Relaxed structures: Ca2SiO4

In Ca2SiO4, one Si atom in 5 was replaced by Ga or Sb. All runs used one cell of 35 atoms, in which the atoms and the lattice relaxed.

Ca2SiO4 (I4/mmm), relaxed in r2SCAN (our DFT code):
{"group": "I4/mmm", "cell": {"a": 3.566, "c": 11.638}, "sites": [["Ca", "4e", 0, 0, 0.3538], ["O", "4c", 0, 0.5, 0], ["O", "4e", 0, 0, 0.1553], ["Si", "2a", 0, 0, 0]]}

Ca2SiO4 (I4/mmm), relaxed in SG4 (VASP):
{"group": "I4/mmm", "cell": {"a": 3.568, "c": 11.608}, "sites": [["Ca", "4e", 0, 0, 0.3538], ["O", "4c", 0, 0.5, 0], ["O", "4e", 0, 0, 0.1558], ["Si", "2a", 0, 0, 0]]}

Ca2SiO4 (I4/mmm), relaxed in r2SCAN+D3(BJ) (our DFT code):
{"group": "I4/mmm", "cell": {"a": 3.551, "c": 11.6}, "sites": [["Ca", "4e", 0, 0, 0.3535], ["O", "4c", 0, 0.5, 0], ["O", "4e", 0, 0, 0.1557], ["Si", "2a", 0, 0, 0]]}

Ga substituting for Si in Ca2SiO4 (I4/mmm), 1 in 5, relaxed in r2SCAN (our DFT code):
{"group": "I4/m", "cell": {"a": 8.08, "c": 11.685}, "sites": [["Ca", "4e", 0, 0, 0.356], ["Ca", "16i", 0.0985, 0.2977, 0.1463], ["Ga", "2a", 0, 0, 0], ["O", "4c", 0, 0.5, 0], ["O", "4e", 0, 0, 0.167], ["O", "8h", 0.0984, 0.801, 0.5], ["O", "8h", 0.1079, 0.7881, 0], ["O", "16i", 0.0952, 0.2989, 0.3448], ["Si", "8h", 0.0967, 0.2993, 0.5]]}

Ga substituting for Si in Ca2SiO4 (I4/mmm), 1 in 5, relaxed in PBEsol (our DFT code):
{"group": "I4/m", "cell": {"a": 8.082, "c": 11.611}, "sites": [["Ca", "4e", 0, 0, 0.3561], ["Ca", "16i", 0.0983, 0.2976, 0.1462], ["Ga", "2a", 0, 0, 0], ["O", "4c", 0, 0.5, 0], ["O", "4e", 0, 0, 0.1678], ["O", "8h", 0.0987, 0.8011, 0.5], ["O", "8h", 0.1078, 0.7883, 0], ["O", "16i", 0.0949, 0.2989, 0.3438], ["Si", "8h", 0.0965, 0.2993, 0.5]]}

Ga substituting for Si in Ca2SiO4 (I4/mmm), 1 in 5, relaxed in SG4 (VASP):
{"group": "I4/m", "cell": {"a": 8.089, "c": 11.642}, "sites": [["Ca", "4e", 0, 0, 0.3562], ["Ca", "16i", 0.0984, 0.2976, 0.1461], ["Ga", "2a", 0, 0, 0], ["O", "4c", 0, 0.5, 0], ["O", "4e", 0, 0, 0.1676], ["O", "8h", 0.0988, 0.8011, 0.5], ["O", "8h", 0.1078, 0.7882, 0], ["O", "16i", 0.0949, 0.2989, 0.3442], ["Si", "8h", 0.0964, 0.2992, 0.5]]}

Ga substituting for Si in Ca2SiO4 (I4/mmm), 1 in 5, relaxed in r2SCAN+D3(BJ) (our DFT code):
{"group": "I4/m", "cell": {"a": 8.042, "c": 11.656}, "sites": [["Ca", "4e", 0, 0, 0.3557], ["Ca", "16i", 0.0985, 0.2976, 0.1467], ["Ga", "2a", 0, 0, 0], ["O", "4c", 0, 0.5, 0], ["O", "4e", 0, 0, 0.1673], ["O", "8h", 0.0986, 0.8011, 0.5], ["O", "8h", 0.1077, 0.7882, 0], ["O", "16i", 0.0952, 0.2989, 0.3444], ["Si", "8h", 0.0966, 0.2993, 0.5]]}

Sb substituting for Si in Ca2SiO4 (I4/mmm), 1 in 5, spin-polarized, relaxed in r2SCAN (our DFT code):
{"group": "I4/m", "cell": {"a": 8.217, "c": 11.744}, "sites": [["Ca", "4e", 0, 0, 0.3603], ["Ca", "16i", 0.1038, 0.3073, 0.1479], ["O", "4c", 0, 0.5, 0], ["O", "4e", 0, 0, 0.1749], ["O", "8h", 0.0982, 0.8019, 0.5], ["O", "8h", 0.1135, 0.7811, 0], ["O", "16i", 0.0917, 0.2992, 0.3448], ["Sb", "2a", 0, 0, 0], ["Si", "8h", 0.0912, 0.2981, 0.5]]}

Sb substituting for Si in Ca2SiO4 (I4/mmm), 1 in 5, spin-polarized, relaxed in PBEsol (our DFT code):
{"group": "I4/m", "cell": {"a": 8.22, "c": 11.678}, "sites": [["Ca", "4e", 0, 0, 0.3604], ["Ca", "16i", 0.1035, 0.3076, 0.148], ["O", "4c", 0, 0.5, 0], ["O", "4e", 0, 0, 0.1757], ["O", "8h", 0.099, 0.8023, 0.5], ["O", "8h", 0.1135, 0.7811, 0], ["O", "16i", 0.0908, 0.2993, 0.3439], ["Sb", "2a", 0, 0, 0], ["Si", "8h", 0.0909, 0.2979, 0.5]]}

Sb substituting for Si in Ca2SiO4 (I4/mmm), 1 in 5, spin-polarized, relaxed in r2SCAN+D3(BJ) (our DFT code):
{"group": "I4/m", "cell": {"a": 8.182, "c": 11.709}, "sites": [["Ca", "4e", 0, 0, 0.3602], ["Ca", "16i", 0.1035, 0.307, 0.1481], ["O", "4c", 0, 0.5, 0], ["O", "4e", 0, 0, 0.1752], ["O", "8h", 0.0986, 0.802, 0.5], ["O", "8h", 0.1134, 0.781, 0], ["O", "16i", 0.0917, 0.2991, 0.3444], ["Sb", "2a", 0, 0, 0], ["Si", "8h", 0.091, 0.298, 0.5]]}
